Relaxed structures: LiPd2Sn

In LiPd2Sn, one Pd atom in 16 was replaced by Fe, Pt or Au. All runs used one cell of 32 atoms, in which the atoms and the lattice relaxed.

Fe substituting for Pd in LiPd2Sn (Fm-3m), 1 in 16, spin-polarized, relaxed in PBE (GPAW):
{"group": "F-43m", "cell": {"a": 12.675}, "sites": [["Fe", "4d", 0.25, 0.25, 0.75], ["Li", "16e", 0.1237, 0.1237, 0.3763], ["Li", "16e", 0.125, 0.125, 0.875], ["Pd", "4a", 0, 0, 0], ["Pd", "4b", 0, 0, 0.5], ["Pd", "4c", 0.25, 0.25, 0.25], ["Pd", "24f", 0, 0, 0.2512], ["Pd", "24g", 0.0022, 0.25, 0.25], ["Sn", "16e", 0.1245, 0.1245, 0.1245], ["Sn", "16e", 0.1283, 0.1283, 0.6283]]}

Pt substituting for Pd in LiPd2Sn (Fm-3m), 1 in 16, relaxed in PBE (GPAW):
{"group": "F-43m", "cell": {"a": 12.703}, "sites": [["Li", "16e", 0.1251, 0.1251, 0.3749], ["Li", "16e", 0.1252, 0.1252, 0.8748], ["Pd", "4a", 0, 0, 0], ["Pd", "4b", 0, 0, 0.5], ["Pd", "4c", 0.25, 0.25, 0.25], ["Pd", "24f", 0, 0, 0.2505], ["Pd", "24g", 0.0006, 0.25, 0.25], ["Pt", "4d", 0.25, 0.25, 0.75], ["Sn", "16e", 0.1247, 0.1247, 0.1247], ["Sn", "16e", 0.1254, 0.1254, 0.6254]]}

Pt substituting for Pd in LiPd2Sn (Fm-3m), 1 in 16, relaxed in r2SCAN (VASP):
{"group": "F-43m", "cell": {"a": 12.584}, "sites": [["Li", "16e", 0.1252, 0.1252, 0.3748], ["Li", "16e", 0.1253, 0.1253, 0.8747], ["Pd", "4a", 0, 0, 0], ["Pd", "4b", 0, 0, 0.5], ["Pd", "4c", 0.25, 0.25, 0.25], ["Pd", "24f", 0, 0, 0.2506], ["Pd", "24g", 0.0008, 0.25, 0.25], ["Pt", "4d", 0.25, 0.25, 0.75], ["Sn", "16e", 0.1247, 0.1247, 0.1247], ["Sn", "16e", 0.1254, 0.1254, 0.6254]]}

Au substituting for Pd in LiPd2Sn (Fm-3m), 1 in 16, relaxed in PBE (GPAW):
{"group": "F-43m", "cell": {"a": 12.742}, "sites": [["Au", "4d", 0.25, 0.25, 0.75], ["Li", "16e", 0.1251, 0.1251, 0.3749], ["Li", "16e", 0.1251, 0.1251, 0.8749], ["Pd", "4a", 0, 0, 0], ["Pd", "4b", 0, 0, 0.5], ["Pd", "4c", 0.25, 0.25, 0.25], ["Pd", "24f", 0, 0, 0.2493], ["Pd", "24g", 0.002, 0.25, 0.25], ["Sn", "16e", 0.123, 0.123, 0.623], ["Sn", "16e", 0.1248, 0.1248, 0.1248]]}

Au substituting for Pd in LiPd2Sn (Fm-3m), 1 in 16, relaxed in r2SCAN (VASP):
{"group": "F-43m", "cell": {"a": 12.622}, "sites": [["Au", "4d", 0.25, 0.25, 0.75], ["Li", "16e", 0.1251, 0.1251, 0.3749], ["Li", "16e", 0.1252, 0.1252, 0.8748], ["Pd", "4a", 0, 0, 0], ["Pd", "4b", 0, 0, 0.5], ["Pd", "4c", 0.25, 0.25, 0.25], ["Pd", "24f", 0, 0, 0.2494], ["Pd", "24g", 0.0021, 0.25, 0.25], ["Sn", "16e", 0.1231, 0.1231, 0.6231], ["Sn", "16e", 0.1248, 0.1248, 0.1248]]}
